Relaxed structures: ScAuAg

Films of ScAuAg with (110) faces were cut to different thicknesses. Each has the bulk's composition, and bare surfaces. The in-plane lattice was held at the bulk's, and all atoms relaxed.

The (110) surface of ScAuAg (P4/mmm), 5.0 Å film, relaxed in r2SCAN:
12
Lattice="8.8068 0 0 0 5.0044 0 0 0 15.4788" pbc="T T F"
Au 1.447 0 6.53
Sc 4.403 0 6.508
Au 7.36 0 6.53
Ag 2.979 2.502 6.497
Ag 5.828 2.502 6.497
Sc 0 2.502 6.562
Sc 0 0 8.917
Au 1.447 2.502 8.949
Au 7.36 2.502 8.949
Ag 2.979 0 8.981
Ag 5.828 0 8.981
Sc 4.403 2.502 8.971

The (110) surface of ScAuAg (P4/mmm), 5.0 Å film, relaxed in PBEsol:
12
Lattice="8.7291 0 0 0 4.9576 0 0 0 15.4788" pbc="T T F"
Sc 4.365 0 6.499
Sc 0 2.479 6.538
Ag 2.956 2.479 6.527
Ag 5.773 2.479 6.527
Au 1.427 0 6.565
Au 7.302 0 6.565
Sc 0 0 8.941
Au 1.427 2.479 8.914
Au 7.302 2.479 8.914
Ag 2.956 0 8.952
Ag 5.773 0 8.952
Sc 4.365 2.479 8.98

The (110) surface of ScAuAg (P4/mmm), 7.4 Å film, relaxed in r2SCAN:
18
Lattice="8.8068 0 0 0 5.0044 0 0 0 17.9576" pbc="T T F"
Sc 4.403 0 6.414
Au 1.46 0 6.544
Au 7.346 0 6.544
Sc 0 2.502 6.523
Ag 2.965 2.502 6.507
Ag 5.841 2.502 6.507
Sc 0 0 8.979
Ag 2.995 0 8.979
Ag 5.812 0 8.979
Au 1.442 2.502 8.979
Sc 4.403 2.502 8.979
Au 7.365 2.502 8.979
Au 1.46 0 11.414
Au 7.346 0 11.414
Sc 0 2.502 11.434
Sc 4.403 0 11.543
Ag 2.965 2.502 11.451
Ag 5.841 2.502 11.451

The (110) surface of ScAuAg (P4/mmm), 7.4 Å film, relaxed in PBEsol:
18
Lattice="8.7291 0 0 0 4.9576 0 0 0 17.9576" pbc="T T F"
Sc 4.365 0 6.435
Sc 0 2.479 6.521
Ag 2.936 2.479 6.543
Ag 5.793 2.479 6.543
Au 1.446 0 6.579
Au 7.283 0 6.579
Sc 0 0 8.979
Ag 2.969 0 8.979
Ag 5.76 0 8.979
Au 1.424 2.479 8.979
Sc 4.365 2.479 8.979
Au 7.305 2.479 8.979
Au 1.446 0 11.379
Au 7.283 0 11.379
Sc 0 2.479 11.436
Ag 2.936 2.479 11.415
Ag 5.793 2.479 11.415
Sc 4.365 0 11.523

The (110) surface of ScAuAg (P4/mmm), 9.9 Å film, relaxed in r2SCAN:
24
Lattice="8.8068 0 0 0 5.0044 0 0 0 20.4363" pbc="T T F"
Sc 4.403 0 6.397
Au 1.456 0 6.539
Au 7.351 0 6.539
Sc 0 2.502 6.498
Ag 2.962 2.502 6.49
Ag 5.845 2.502 6.49
Sc 4.403 2.502 8.935
Sc 0 0 8.965
Ag 2.978 0 8.978
Ag 5.829 0 8.978
Au 1.448 2.502 8.981
Au 7.359 2.502 8.981
Au 1.448 0 11.456
Sc 4.403 0 11.502
Au 7.359 0 11.456
Sc 0 2.502 11.471
Ag 2.978 2.502 11.458
Ag 5.829 2.502 11.458
Sc 0 0 13.938
Ag 2.962 0 13.946
Ag 5.845 0 13.946
Au 1.456 2.502 13.897
Au 7.351 2.502 13.897
Sc 4.403 2.502 14.039

The (110) surface of ScAuAg (P4/mmm), 9.9 Å film, relaxed in PBEsol:
24
Lattice="8.7291 0 0 0 4.9576 0 0 0 20.4363" pbc="T T F"
Sc 4.365 0 6.434
Sc 0 2.479 6.511
Ag 2.934 2.479 6.529
Ag 5.795 2.479 6.529
Au 1.443 0 6.584
Au 7.287 0 6.584
Sc 4.365 2.479 8.948
Sc 0 0 8.982
Ag 2.949 0 8.994
Ag 5.78 0 8.994
Au 1.435 2.479 8.983
Au 7.294 2.479 8.983
Ag 2.949 2.479 11.443
Ag 5.78 2.479 11.443
Au 1.435 0 11.453
Sc 4.365 0 11.488
Au 7.294 0 11.453
Sc 0 2.479 11.454
Sc 0 0 13.925
Ag 2.934 0 13.908
Ag 5.795 0 13.908
Au 1.443 2.479 13.853
Au 7.287 2.479 13.853
Sc 4.365 2.479 14.002
